Relaxed structures: In4AsSb2P

One point defect at a time was put into In4AsSb2P: As vacancy; In vacancy (next to 1 P and 3 Sb); As-on-Sb antisite (site 2 of 2). The perfect cell has 32 atoms. Its lattice was held, and the atoms relaxed.

A neutral As vacancy in In4AsSb2P (Pm), 32-atom cell, spin-polarized, relaxed in PBE (VASP):
31
Lattice="0 9.0175 -0.0215 9.0208 -4.4936 -6.319 -9.0208 -4.4936 -6.319" pbc="T T T"
Sb -2.026 -6.8 -10.808
Sb 2.026 -6.8 -10.808
In 0 -2.764 -10.004
In 0 1.517 -8.652
Sb 0 -4.669 -7.897
Sb -4.547 -4.467 -7.878
Sb 4.547 -4.467 -7.878
As -4.558 0.041 -7.945
As 4.558 0.041 -7.945
In -2.192 0.429 -6.569
In 2.192 0.429 -6.569
In -6.791 -0.001 -6.339
In 6.791 -0.001 -6.339
In -6.806 4.439 -6.2
In 6.806 4.439 -6.2
In -2.265 4.539 -6.239
In 2.265 4.539 -6.239
Sb -2.22 -1.994 -4.887
Sb 2.22 -1.994 -4.887
P -6.721 2.205 -4.815
P 6.721 2.205 -4.815
P -2.254 2.399 -4.757
P 2.254 2.399 -4.757
In -4.485 2.335 -3.265
In 4.485 2.335 -3.265
In 0 2.396 -3.305
In -4.477 6.717 -3.2
In 0 6.731 -3.17
In 4.477 6.717 -3.2
Sb 0 0.06 -1.6
As 0 4.541 -1.618

A neutral In vacancy (next to 1 P and 3 Sb) in In4AsSb2P (Pm), 32-atom cell, relaxed in PBE (VASP):
31
Lattice="0 9.0175 -0.0215 9.0208 -4.4936 -6.319 -9.0208 -4.4936 -6.319" pbc="T T T"
P -2.255 -2.219 -11.042
In 0.093 -2.221 -9.671
In 0.093 2.044 -9.627
In -4.601 2.361 -9.231
Sb 0.017 -4.592 -7.999
Sb 4.494 -4.592 -7.999
As 0.012 -0.04 -7.954
As 4.498 -0.04 -7.954
As -4.514 0.068 -7.882
Sb -4.858 -4.274 -7.547
In -2.242 0.188 -6.37
In 2.255 0.197 -6.392
In 6.753 0.188 -6.37
In -6.766 0.121 -6.297
In -2.277 4.394 -6.263
In 6.787 4.394 -6.263
In 2.255 4.39 -6.233
Sb -6.766 -2.681 -5.327
P -6.766 2.299 -4.856
Sb -2.154 -2.187 -4.721
Sb 2.255 -2.171 -4.738
Sb 6.664 -2.187 -4.721
P -2.255 2.275 -4.723
P 2.255 2.281 -4.721
In -4.603 2.273 -3.352
In -4.603 6.538 -3.308
In -0.007 2.34 -3.222
In 4.518 2.34 -3.222
In 0.09 6.855 -2.912
As 0.004 4.562 -1.563
Sb 0.347 0.219 -1.228

A neutral As-on-Sb antisite (site 2 of 2) in In4AsSb2P (Pm), 32-atom cell, relaxed in PBE (VASP):
32
Lattice="0 9.0175 -0.0215 9.0208 -4.4936 -6.319 -9.0208 -4.4936 -6.319" pbc="T T T"
P -2.252 -2.229 -11.069
P 2.255 -2.23 -11.067
In -0.002 -2.156 -9.601
In 0.007 2.182 -9.391
In 4.504 2.182 -9.391
Sb -4.53 -4.494 -7.94
Sb 0.011 -4.454 -7.869
Sb 4.499 -4.454 -7.869
As -4.53 0.042 -7.944
As 0.007 -0.011 -7.871
As 4.504 -0.011 -7.871
In -6.766 0.142 -6.368
In -2.281 0.145 -6.37
In 6.791 0.145 -6.37
In 2.255 0.062 -6.289
In -6.766 4.387 -6.25
In -2.282 4.378 -6.263
In 6.792 4.378 -6.263
In 2.255 4.475 -6.178
As 2.255 -2.234 -4.768
Sb -6.766 -2.229 -4.742
Sb -2.261 -2.233 -4.749
Sb 6.772 -2.233 -4.749
P -2.259 2.264 -4.75
P 2.255 2.272 -4.746
In -4.509 2.338 -3.282
In 0.006 2.344 -3.282
In 4.504 2.344 -3.282
In 0.101 6.684 -3.224
In 4.41 6.684 -3.224
Sb 0.019 -0.001 -1.621
As 0.019 4.536 -1.625

A neutral As-on-Sb antisite (site 2 of 2) in In4AsSb2P (Pm), 32-atom cell, relaxed in r2SCAN (VASP):
32
Lattice="0 8.914 -0.0216 8.9109 -4.4418 -6.2535 -8.9109 -4.4418 -6.2535" pbc="T T T"
P -2.224 -2.205 -10.953
P 2.228 -2.205 -10.952
In -0.001 -2.13 -9.499
In 0.007 2.152 -9.289
In 4.449 2.152 -9.289
Sb -4.476 -4.44 -7.86
As -4.475 0.043 -7.864
Sb 0.011 -4.404 -7.788
Sb 4.445 -4.404 -7.788
As 0.008 -0.016 -7.787
As 4.447 -0.016 -7.787
In -6.683 0.14 -6.307
In -2.254 0.143 -6.308
In 6.709 0.143 -6.308
In 2.228 0.056 -6.223
In -6.683 4.34 -6.185
In -2.256 4.329 -6.199
In 6.711 4.329 -6.199
In 2.228 4.427 -6.114
Sb -6.683 -2.2 -4.692
Sb -2.235 -2.206 -4.7
As 2.228 -2.208 -4.72
Sb 6.691 -2.206 -4.7
P -2.232 2.237 -4.7
P 2.228 2.245 -4.697
In -4.454 2.311 -3.245
In 0.006 2.322 -3.246
In 4.45 2.322 -3.246
In 0.101 6.608 -3.192
In 4.354 6.608 -3.192
Sb 0.02 0.002 -1.606
As 0.02 4.485 -1.611
